Relaxed structures: FeRh

Films of FeRh with (110) faces were cut to different thicknesses. Each has the bulk's composition, and bare surfaces. The in-plane lattice was held at the bulk's, and all atoms relaxed.

The (110) surface of FeRh (Pm-3m), 4.2 Å film, spin-polarized, relaxed in PBEsol (GPAW):
4
Lattice="2.9745 0 0 0 4.2066 0 0 0 15.0954" pbc="T T F"
Fe 0 2.103 6.488
Rh 1.487 0 6.598
Rh 1.487 2.103 8.497
Fe 0 0 8.607
